Relaxed structures: WMoSe4

Biaxial strain was applied to a sheet of WMoSe4 in its plane. Positive strain is tensile. Only the atoms relaxed in the strained cells.

A sheet of WMoSe4, relaxed in r2SCAN (VASP):
6
Lattice="5.7497 0 0 0 3.3185 0 0 0 16.3648" pbc="T T F"
Se 1.917 0 6.526
Se 4.794 1.659 6.523
Mo 3.84 0 8.183
W 0.953 1.659 8.183
Se 1.917 0 9.839
Se 4.794 1.659 9.843

A sheet of WMoSe4, relaxed in WC (GPAW):
6
Lattice="5.6782 0 0 0 3.2775 0 0 0 16.3648" pbc="T T F"
Se 1.896 0 6.514
Se 4.731 1.639 6.513
Mo 3.791 0 8.183
W 0.942 1.639 8.183
Se 1.896 0 9.852
Se 4.731 1.639 9.852

A sheet of WMoSe4, +1% biaxial strain in its plane, relaxed in r2SCAN (VASP):
6
Lattice="5.8075 0 0 0 3.3518 0 0 0 16.3648" pbc="T T F"
Se 1.935 0 6.538
Se 4.843 1.676 6.534
Mo 3.879 0 8.183
W 0.962 1.676 8.183
Se 1.935 0 9.828
Se 4.843 1.676 9.831

A sheet of WMoSe4, +1% biaxial strain in its plane, relaxed in WC (GPAW):
6
Lattice="5.7349 0 0 0 3.3103 0 0 0 16.3648" pbc="T T F"
Se 1.914 0 6.526
Se 4.779 1.655 6.525
Mo 3.829 0 8.183
W 0.951 1.655 8.183
Se 1.914 0 9.839
Se 4.779 1.655 9.84

A sheet of WMoSe4, +2% biaxial strain in its plane, relaxed in r2SCAN (VASP):
6
Lattice="5.865 0 0 0 3.385 0 0 0 16.3648" pbc="T T F"
Se 1.953 0 6.549
Se 4.892 1.692 6.545
Mo 3.918 0 8.183
W 0.971 1.692 8.183
Se 1.953 0 9.817
Se 4.892 1.692 9.82

A sheet of WMoSe4, +2% biaxial strain in its plane, relaxed in WC (GPAW):
6
Lattice="5.7917 0 0 0 3.3431 0 0 0 16.3648" pbc="T T F"
Se 1.932 0 6.538
Se 4.828 1.671 6.537
Mo 3.868 0 8.183
W 0.96 1.671 8.183
Se 1.932 0 9.828
Se 4.828 1.671 9.829

A sheet of WMoSe4, +3% biaxial strain in its plane, relaxed in r2SCAN (VASP):
6
Lattice="5.9225 0 0 0 3.4182 0 0 0 16.3648" pbc="T T F"
Se 1.971 0 6.559
Se 4.941 1.709 6.555
Mo 3.957 0 8.183
W 0.98 1.709 8.183
Se 1.971 0 9.806
Se 4.941 1.709 9.81

A sheet of WMoSe4, +3% biaxial strain in its plane, relaxed in WC (GPAW):
6
Lattice="5.8484 0 0 0 3.3758 0 0 0 16.3648" pbc="T T F"
Se 1.95 0 6.549
Se 4.876 1.688 6.548
Mo 3.906 0 8.183
W 0.969 1.688 8.183
Se 1.95 0 9.816
Se 4.876 1.688 9.817
